Relaxed structures: SiC

A uniaxial stress strained SiC along [001]. Positive strain is tensile. The atoms and the rest of the lattice relaxed, so that the only stress is the imposed one.

SiC (F-43m), -2.4% uniaxial strain along [001], relaxed in PBEsol (VASP):
{"group": "I-4m2", "cell": {"a": 3.103, "c": 4.254}, "sites": [["C", "2a", 0, 0, 0], ["Si", "2c", 0, 0.5, 0.25]]}

SiC (F-43m), -2.4% uniaxial strain along [001], relaxed in WC (GPAW):
{"group": "I-4m2", "cell": {"a": 3.106, "c": 4.258}, "sites": [["C", "2a", 0, 0, 0], ["Si", "2c", 0, 0.5, 0.25]]}

SiC (F-43m), -1.2% uniaxial strain along [001], relaxed in PBEsol (VASP):
{"group": "I-4m2", "cell": {"a": 3.092, "c": 4.307}, "sites": [["C", "2a", 0, 0, 0], ["Si", "2d", 0, 0.5, 0.75]]}

SiC (F-43m), -1.2% uniaxial strain along [001], relaxed in WC (GPAW):
{"group": "I-4m2", "cell": {"a": 3.095, "c": 4.311}, "sites": [["C", "2a", 0, 0, 0], ["Si", "2d", 0, 0.5, 0.75]]}

SiC (F-43m), +1.2% uniaxial strain along [001], relaxed in PBEsol (VASP):
{"group": "I-4m2", "cell": {"a": 3.073, "c": 4.411}, "sites": [["C", "2a", 0, 0, 0], ["Si", "2d", 0, 0.5, 0.75]]}

SiC (F-43m), +1.2% uniaxial strain along [001], relaxed in WC (GPAW):
{"group": "I-4m2", "cell": {"a": 3.076, "c": 4.415}, "sites": [["C", "2a", 0, 0, 0], ["Si", "2d", 0, 0.5, 0.75]]}

SiC (F-43m), +2.4% uniaxial strain along [001], relaxed in PBEsol (VASP):
{"group": "I-4m2", "cell": {"a": 3.064, "c": 4.464}, "sites": [["C", "2a", 0, 0, 0], ["Si", "2d", 0, 0.5, 0.75]]}

SiC (F-43m), +2.4% uniaxial strain along [001], relaxed in WC (GPAW):
{"group": "I-4m2", "cell": {"a": 3.067, "c": 4.468}, "sites": [["C", "2a", 0, 0, 0], ["Si", "2d", 0, 0.5, 0.75]]}

SiC (F-43m), +2.4% uniaxial strain along [001], other dimensions held, relaxed in PBEsol (VASP):
{"group": "I-4m2", "cell": {"a": 3.082, "c": 4.464}, "sites": [["C", "2a", 0, 0, 0], ["Si", "2d", 0, 0.5, 0.75]]}

SiC (F-43m), +2.4% uniaxial strain along [001], other dimensions held, relaxed in WC (GPAW):
{"group": "I-4m2", "cell": {"a": 3.085, "c": 4.468}, "sites": [["C", "2a", 0, 0, 0], ["Si", "2d", 0, 0.5, 0.75]]}
